Relaxed structures: Ti3Sb

In Ti3Sb, every Ti atom was replaced by Sc, Hf or Ta. Each began in the structure of Ti3Sb, and the atoms and the lattice relaxed within its symmetry.

Ti3Sb (Pm-3n), relaxed in AM05 (VASP):
{"group": "Pm-3n", "cell": {"a": 5.151}, "sites": [["Sb", "2a", 0, 0, 0], ["Ti", "6c", 0, 0.5, 0.25]]}

Ti3Sb (Pm-3n), relaxed in r2SCAN+D3(BJ) (our DFT code):
{"group": "Pm-3n", "cell": {"a": 5.162}, "sites": [["Sb", "2a", 0, 0, 0], ["Ti", "6c", 0, 0.5, 0.25]]}

Ti3Sb (Pm-3n), relaxed in OFR2 (VASP):
{"group": "Pm-3n", "cell": {"a": 5.175}, "sites": [["Sb", "2a", 0, 0, 0], ["Ti", "6c", 0, 0.5, 0.25]]}

Sc3Sb (Pm-3n), relaxed in PBEsol (our DFT code):
{"group": "Pm-3n", "cell": {"a": 5.595}, "sites": [["Sb", "2a", 0, 0, 0], ["Sc", "6c", 0, 0.5, 0.25]]}

Sc3Sb (Pm-3n), relaxed in AM05 (VASP):
{"group": "Pm-3n", "cell": {"a": 5.604}, "sites": [["Sb", "2a", 0, 0, 0], ["Sc", "6c", 0, 0.5, 0.25]]}

Sc3Sb (Pm-3n), relaxed in r2SCAN+D3(BJ) (our DFT code):
{"group": "Pm-3n", "cell": {"a": 5.627}, "sites": [["Sb", "2a", 0, 0, 0], ["Sc", "6c", 0, 0.5, 0.25]]}

Sc3Sb (Pm-3n), relaxed in OFR2 (VASP):
{"group": "Pm-3n", "cell": {"a": 5.635}, "sites": [["Sb", "2a", 0, 0, 0], ["Sc", "6c", 0, 0.5, 0.25]]}

Sc3Sb (Pm-3n), relaxed in HSE06 (our DFT code):
{"group": "Pm-3n", "cell": {"a": 5.691}, "sites": [["Sb", "2a", 0, 0, 0], ["Sc", "6c", 0, 0.5, 0.25]]}

Hf3Sb (Pm-3n), relaxed in PBEsol (our DFT code):
{"group": "Pm-3n", "cell": {"a": 5.503}, "sites": [["Hf", "6c", 0, 0.5, 0.25], ["Sb", "2a", 0, 0, 0]]}

Hf3Sb (Pm-3n), relaxed in AM05 (VASP):
{"group": "Pm-3n", "cell": {"a": 5.494}, "sites": [["Hf", "6c", 0, 0.5, 0.25], ["Sb", "2a", 0, 0, 0]]}

Hf3Sb (Pm-3n), relaxed in r2SCAN+D3(BJ) (our DFT code):
{"group": "Pm-3n", "cell": {"a": 5.522}, "sites": [["Hf", "6c", 0, 0.5, 0.25], ["Sb", "2a", 0, 0, 0]]}

Hf3Sb (Pm-3n), relaxed in OFR2 (VASP):
{"group": "Pm-3n", "cell": {"a": 5.51}, "sites": [["Hf", "6c", 0, 0.5, 0.25], ["Sb", "2a", 0, 0, 0]]}

Hf3Sb (Pm-3n), relaxed in HSE06 (our DFT code):
{"group": "Pm-3n", "cell": {"a": 5.567}, "sites": [["Hf", "6c", 0, 0.5, 0.25], ["Sb", "2a", 0, 0, 0]]}

Ta3Sb (Pm-3n), relaxed in r2SCAN+D3(BJ) (our DFT code):
{"group": "Pm-3n", "cell": {"a": 5.245}, "sites": [["Sb", "2a", 0, 0, 0], ["Ta", "6c", 0, 0.5, 0.25]]}

Ta3Sb (Pm-3n), relaxed in OFR2 (VASP):
{"group": "Pm-3n", "cell": {"a": 5.249}, "sites": [["Sb", "2a", 0, 0, 0], ["Ta", "6c", 0, 0.5, 0.25]]}

Ta3Sb (Pm-3n), relaxed in HSE06 (our DFT code):
{"group": "Pm-3n", "cell": {"a": 5.262}, "sites": [["Sb", "2a", 0, 0, 0], ["Ta", "6c", 0, 0.5, 0.25]]}

Hf3Sb (Pm-3n), held on the lattice of Ti3Sb, relaxed in r2SCAN (our DFT code):
{"group": "Pm-3n", "cell": {"a": 5.201}, "sites": [["Hf", "6c", 0, 0.5, 0.25], ["Sb", "2a", 0, 0, 0]]}

Hf3Sb (Pm-3n), held on the lattice of Ti3Sb, relaxed in PBEsol (our DFT code):
{"group": "Pm-3n", "cell": {"a": 5.151}, "sites": [["Hf", "6c", 0, 0.5, 0.25], ["Sb", "2a", 0, 0, 0]]}

Hf3Sb (Pm-3n), held on the lattice of Ti3Sb, relaxed in AM05 (VASP):
{"group": "Pm-3n", "cell": {"a": 5.151}, "sites": [["Hf", "6c", 0, 0.5, 0.25], ["Sb", "2a", 0, 0, 0]]}

Hf3Sb (Pm-3n), held on the lattice of Ti3Sb, relaxed in r2SCAN+D3(BJ) (our DFT code):
{"group": "Pm-3n", "cell": {"a": 5.162}, "sites": [["Hf", "6c", 0, 0.5, 0.25], ["Sb", "2a", 0, 0, 0]]}

Hf3Sb (Pm-3n), held on the lattice of Ti3Sb, relaxed in OFR2 (VASP):
{"group": "Pm-3n", "cell": {"a": 5.175}, "sites": [["Hf", "6c", 0, 0.5, 0.25], ["Sb", "2a", 0, 0, 0]]}

Hf3Sb (Pm-3n), held on the lattice of Ti3Sb, relaxed in HSE06 (our DFT code):
{"group": "Pm-3n", "cell": {"a": 5.184}, "sites": [["Hf", "6c", 0, 0.5, 0.25], ["Sb", "2a", 0, 0, 0]]}
